Mg4LaFe (P-62m)

The starting structure is that of Mg4LaCu (P-62m), with Cu replaced by Fe.

VASP relaxed the atoms and the lattice in PBE, with PBE PAW potentials (Mg, Fe_pv, La), a 520 eV cutoff, Gaussian smearing of 0.1 eV and 3×3×6 k-points along the computed cell's own vectors. The spins are collinear and spin–orbit coupling is left out, so no moment has an orbital part. An atom's moment is the part within a sphere round it, so the atoms' moments needn't add up to the cell's. In a test, such moments on V to Ni lay typically 0.2 to 0.4 μB from measured ordered moments. In a test, a search of spin orders like the one below ended with antiparallel spins for three in four known antiferromagnets, and with parallel ones for seven in eight ferromagnets.

Computing times, on virtual CPUs of a shared Intel Xeon server
Method | k-points | Work | Runs | Total CPU time
PBE (VASP) | 3×3×6 | 1 cell of 18 atoms, relaxed | 4 | 93 min
A total includes any relaxation, mostly from another method's geometry, and further runs for band edges, spin states, other properties or references, whose cells and meshes can differ.

The PBE formation energy is against the pure elements, each relaxed by the same method, and has no fitted corrections. In a test on known compounds, such values lay typically 0.05 eV per atom from measured enthalpies, and over 0.18 in one case of ten.

Net spin moment of the 18-atom cell: PBE gives 7.25 μB
Formation energy: PBE gives 0.056 eV/atom
Volume: PBE gives 23.30 Å³ per atom

In PBE the state given has parallel spins, and no gap or one of under 0.1 eV. Its spins started with sizes of 3 μB on Fe. The crystal was first relaxed from a start with parallel spins, and one other pattern of signs was then tried at that geometry. The first state is the one given. The other had antiparallel spins that don't cancel, with a net moment of 1.62 μB for this cell, and lay 19 meV per atom of Fe above it. An order that wasn't tried may lie lower. The relaxation kept the symmetry of the atoms and their starting spins. Any distortions of under 0.02 Å were then averaged out.

As the formation energy is positive, the crystal is unstable against its elements in this method.

The crystal is hexagonal, P-62m (No. 189), with a = 10.403 Å, c = 4.474 Å. These and the sites are of the conventional cell, and the computed one has 18 atoms.

Element | Site | Position | Spin moment in PBE (μB)
Mg | 6k | 0.2947, 0.4804, 1/2 | 0.00
Mg | 3g | 0, 0.1627, 1/2 | −0.01
Mg | 3f | 0, 0.7457, 0 | −0.01
Fe | 1a | 0, 0, 0 | 2.24
Fe | 2c | 1/3, 2/3, 0 | 2.55
La | 3f | 0, 0.4097, 0 | −0.02